Relaxed structures: Pb4SSe2Te

In a sheet of Pb4SSe2Te, a fraction x of the Pb atoms was replaced by Ge. Every composition used one cell of 8 atoms with 4 of these sites, and the atoms and the in-plane lattice relaxed.

A sheet of Pb4SSe2Te, relaxed in PBE (GPAW):
8
Lattice="8.9641 0 0 0 4.4208 0 0 0 16.0692" pbc="T T F"
Se 7.733 0 6.505
Pb 5.688 2.21 6.525
S 3.21 0 6.67
Pb 1.325 2.21 6.656
Pb 7.722 0 9.333
Se 5.511 2.21 9.332
Pb 3.444 0 9.354
Te 1.03 2.21 9.671

A sheet of Pb3GeSSe2Te, relaxed in PBE (GPAW):
8
Lattice="8.7022 0 0 0 4.3261 0 0 0 16.0586" pbc="T T F"
Se 7.559 0 6.497
Pb 5.43 2.163 6.48
Pb 1.18 2.163 6.63
S 3.192 0 6.693
Ge 3.377 0 9.082
Pb 7.531 0 9.333
Se 5.19 2.163 9.262
Te 1.162 2.163 9.621

A sheet of Pb2Ge2SSe2Te, relaxed in PBE (GPAW):
8
Lattice="9.4107 0 0 0 4.144 0 0 0 15.9395" pbc="T T F"
Ge 6.373 2.072 6.421
Se 8.071 0 6.528
S 2.92 0 6.588
Ge 1.417 2.072 6.732
Se 5.748 2.072 8.889
Pb 3.683 0 9.127
Pb 8.185 0 9.346
Te 1.043 2.072 9.517

A sheet of PbGe3SSe2Te, relaxed in PBE (GPAW):
8
Lattice="9.0158 0 0 0 4.0662 0 0 0 15.8205" pbc="T T F"
Se 7.668 0 6.471
Ge 5.924 2.033 6.541
S 2.994 0 6.58
Ge 1.452 2.033 6.569
Ge 7.863 0 8.998
Se 5.621 2.033 9.066
Pb 3.554 0 9.194
Te 0.793 2.033 9.277

A sheet of Ge4SSe2Te, relaxed in PBE (GPAW):
8
Lattice="8.622 0 0 0 3.9915 0 0 0 15.7014" pbc="T T F"
Se 7.365 0 6.457
Ge 5.599 1.996 6.462
S 2.959 0 6.559
Ge 1.369 1.996 6.593
Ge 3.4 0 8.904
Ge 7.558 0 8.992
Se 5.161 1.996 8.966
Te 0.893 1.996 9.313
